Relaxed structures: PbCdTe2

Films of PbCdTe2 with (11-20) faces were cut to different thicknesses. Each has the bulk's composition, and bare surfaces. Indices refer to the conventional cell of the ordered crystal (R-3m). On the cubic axes of the simpler crystal in which Cd and Pb aren't told apart, (11-20) is of the type {110}. The in-plane lattice was held at the bulk's, and all atoms relaxed.

The (11-20) surface of PbCdTe2 (R-3m), 4.5 Å film, relaxed in PBE (VASP):
8
Lattice="7.7557 -0.0017 0 -2.6014 7.3346 0 0 0 15.2456" pbc="T T F"
Te 1.189 2.172 6.373
Te 3.965 5.161 6.373
Pb 3.878 -0.001 6.652
Cd -1.301 3.667 7.52
Cd 0 0 7.725
Pb 2.577 3.666 8.594
Te 5.266 1.494 8.873
Te -0.112 5.839 8.873

The (11-20) surface of PbCdTe2 (R-3m), 11.2 Å film, relaxed in PBE (VASP):
20
Lattice="7.7557 -0.0017 0 -2.6014 7.3346 0 0 0 21.9824" pbc="T T F"
Te 1.007 1.915 6.435
Te 4.147 5.418 6.435
Pb 3.878 -0.001 6.466
Cd -1.301 3.667 6.885
Cd 0 0 8.486
Pb 2.577 3.666 8.546
Te 5.147 1.697 8.638
Te 0.007 5.636 8.638
Pb 3.878 -0.001 10.991
Te 0.912 1.806 10.991
Cd -1.301 3.667 10.991
Te 4.242 5.527 10.991
Te 5.147 1.697 13.345
Te 0.007 5.636 13.345
Pb 2.577 3.666 13.436
Cd 0 0 13.496
Cd -1.301 3.667 15.097
Pb 3.878 -0.001 15.517
Te 1.007 1.915 15.547
Te 4.147 5.418 15.547
